Relaxed structures: SnGe3C2

One point defect at a time was put into SnGe3C2: C vacancy (next to 1 Ge and 3 Sn); Ge vacancy (site 1 of 3); Ge interstitial. The perfect cell has 24 atoms. Its lattice was held, and the atoms relaxed.

A neutral C vacancy (next to 1 Ge and 3 Sn) in SnGe3C2 (P3m1), 24-atom cell, relaxed in r2SCAN:
{"group": "P3m1", "cell": {"a": 7.221, "c": 9.025}, "sites": [["C", "1b", "1/3", "2/3", 0.2394], ["C", "3d", 0.3288, 0.1644, 0.2427], ["C", "3d", 0.5005, 0.0009, 0.6914], ["Ge", "1a", 0, 0, 0.7841], ["Ge", "1b", "1/3", "2/3", 0.0209], ["Ge", "1c", "2/3", "1/3", 0.3045], ["Ge", "3d", 0.1666, 0.3332, 0.313], ["Ge", "3d", 0.2829, 0.1415, 0.0204], ["Ge", "3d", 0.5056, 0.0111, 0.9082], ["Sn", "1c", "2/3", "1/3", 0.6048], ["Sn", "3d", 0.1679, 0.3357, 0.6118]]}

A neutral C vacancy (next to 1 Ge and 3 Sn) in SnGe3C2 (P3m1), 24-atom cell, relaxed in PBEsol:
{"group": "P3m1", "cell": {"a": 7.186, "c": 9.036}, "sites": [["C", "1b", "1/3", "2/3", 0.2384], ["C", "3d", 0.3303, 0.1651, 0.2449], ["C", "3d", 0.5012, 0.0023, 0.691], ["Ge", "1a", 0, 0, 0.7795], ["Ge", "1b", "1/3", "2/3", 0.0213], ["Ge", "1c", "2/3", "1/3", 0.3033], ["Ge", "3d", 0.1673, 0.3346, 0.3136], ["Ge", "3d", 0.2686, 0.1343, 0.0247], ["Ge", "3d", 0.51, 0.0199, 0.9066], ["Sn", "1c", "2/3", "1/3", 0.6012], ["Sn", "3d", 0.1682, 0.3365, 0.6099]]}

A neutral Ge vacancy (site 1 of 3) in SnGe3C2 (P3m1), 24-atom cell, relaxed in r2SCAN (doubtful: the result may have an error that comes from the set-up or the analysis):
{"group": "P3m1", "cell": {"a": 7.221, "c": 9.025}, "sites": [["C", "1a", 0, 0, 0.2615], ["C", "1c", "2/3", "1/3", 0.6871], ["C", "3d", 0.0046, 0.5023, 0.2345], ["C", "3d", 0.1637, 0.3274, 0.6853], ["Ge", "1b", "1/3", "2/3", 0.3102], ["Ge", "1c", "2/3", "1/3", 0.9024], ["Ge", "3d", 0.0157, 0.5078, 0.0158], ["Ge", "3d", 0.1334, 0.2667, 0.9032], ["Ge", "3d", 0.3241, 0.162, 0.2994], ["Sn", "1b", "1/3", "2/3", 0.6145], ["Sn", "3d", 0.3347, 0.1674, 0.5966]]}

A neutral Ge vacancy (site 1 of 3) in SnGe3C2 (P3m1), 24-atom cell, relaxed in PBEsol (doubtful: the result may have an error that comes from the set-up or the analysis):
{"group": "P3m1", "cell": {"a": 7.186, "c": 9.036}, "sites": [["C", "1a", 0, 0, 0.255], ["C", "1c", "2/3", "1/3", 0.687], ["C", "3d", 0.0042, 0.5021, 0.2359], ["C", "3d", 0.1633, 0.3266, 0.6857], ["Ge", "1b", "1/3", "2/3", 0.3128], ["Ge", "1c", "2/3", "1/3", 0.9014], ["Ge", "3d", 0.022, 0.511, 0.0174], ["Ge", "3d", 0.1292, 0.2585, 0.903], ["Ge", "3d", 0.3242, 0.1621, 0.2982], ["Sn", "1b", "1/3", "2/3", 0.6169], ["Sn", "3d", 0.3345, 0.1673, 0.5956]]}

A neutral Ge interstitial in SnGe3C2 (P3m1), 24-atom cell, relaxed in r2SCAN:
25
Lattice="7.2211 0 0 -3.6106 6.2537 0 0 0 9.0253" pbc="T T T"
Ge 5.298 3.063 0.264
Ge 0.399 0.235 0.477
C 3.688 0.102 1.858
C 2.012 3.246 1.916
Ge 2.245 1.29 1.966
C 5.337 3.028 2.205
C 3.209 6.067 2.277
Ge 5.165 0.931 2.698
Ge 3.564 4.15 2.734
Ge 0.071 3.423 2.906
Ge 0.576 1.021 3.484
Sn 3.641 4.162 5.349
Sn 5.427 1.09 5.363
Sn 0.069 4.171 5.493
Sn 1.731 0.978 5.722
C 3.594 2.096 6.092
C 1.906 5.276 6.088
C -1.789 5.117 6.261
C -0.049 2.13 6.367
Ge 3.57 2.055 8.044
Ge 2.234 5.486 8.003
Ge -1.695 5.104 8.213
Ge -0.013 2.269 8.285
Ge 1.912 3.418 9.016
Ge 0.251 6.178 8.998

A neutral Ge interstitial in SnGe3C2 (P3m1), 24-atom cell, relaxed in PBEsol:
25
Lattice="7.1859 0 0 -3.5929 6.2232 0 0 0 9.0364" pbc="T T T"
Ge 5.186 3.001 0.282
Ge 0.445 0.281 0.526
C 3.682 0.042 1.889
Ge 2.265 1.298 1.935
C 2.018 3.259 1.908
C 5.309 3.018 2.218
C 3.219 6.053 2.304
Ge 5.157 0.929 2.711
Ge 3.566 4.139 2.741
Ge 0.077 3.503 2.873
Ge 0.59 1.078 3.485
Sn 5.4 1.089 5.36
Sn 3.62 4.126 5.35
Sn 0.068 4.146 5.493
Sn 1.722 0.958 5.73
C 3.575 2.07 6.111
C 1.895 5.249 6.079
C -1.788 5.074 6.267
C -0.052 2.112 6.369
Ge 2.307 5.512 7.974
Ge 3.479 1.969 8.058
Ge -1.731 5.038 8.218
Ge -0.058 2.277 8.288
Ge 1.876 3.454 9.021
Ge 0.27 6.041 9.034
